Crystal record: La2Rh2Pd2BiSbAs2 (P21/m)

This crystal was built from LaRhPdSbAs (P4/nmm) by making a 2 + 2 superlattice of Sb and Bi (100) planes (on the ordered crystal's own axes).

How was it computed?
r2SCAN: meta-GGA DFT (VASP), gave the structure
PBEsol: plane-wave DFT (VASP), relaxed for itself
MACE-MPA-0: machine-learned potential, relaxed for itself

Computing times, on virtual CPUs of a shared Intel Xeon server
Method | k-points | One run
r2SCAN (VASP) | 7×4×3 | not given
r2SCAN (GPAW) | 7×4×3 | 5.3 h on 8 CPUs
PBEsol (VASP) | 7×4×3 | not given
mTASK (VASP) | 7×4×3 | not given
MACE-MPA-0 | n/a | under 1 s on 1 CPU
One run is the wall time to compute the 20-atom cell from scratch, at fixed geometry with those k-points, plus any analysis of its bands, orbitals and charges, which differs between methods.

The density of states is a broadened average over interpolated bands, and can be 20% or more from the value at the Fermi level itself. The k-mesh alone can make changes of about 3% in the density of states, so its trend here is hardly resolved.

What does the calculation predict?
Property | Method and value
Formation energy (eV/atom) | r2SCAN gives −1.003, PBEsol gives −0.926, MACE-MPA-0 gives −0.902
Volume per atom (Å³) | r2SCAN gives 21.16, PBEsol gives 20.56, MACE-MPA-0 gives 21.47
Bulk modulus (GPa) | MACE-MPA-0 gives 97
Density of states within 0.4 eV of E_F (states/eV per atom) | r2SCAN gives 0.41, PBEsol gives 0.44

It has no band gap in r2SCAN.

What is known of its stability?
At 0 K, MACE-MPA-0 finds no imaginary vibration in a supercell of 40 atoms.

Where are the atoms?
The crystal is monoclinic, P21/m (No. 11), with a = 9.101 Å, b = 4.551 Å, c = 10.221 Å, β = 90.7°. Its sites are As 2e (0.375, 1/4, 0.5006), 2e (0.125, 3/4, 0.4995); Rh 2e (0.124, 1/4, 0.4071), 2e (0.624, 1/4, 0.4045); Pd 2e (0.620, 3/4, 0.0080), 2e (0.853, 1/4, 0.0056); Bi 2e (0.119, 1/4, 0.1421); Sb 2e (0.617, 1/4, 0.1492); La 2e (0.130, 1/4, 0.7302), 2e (0.375, 3/4, 0.2695).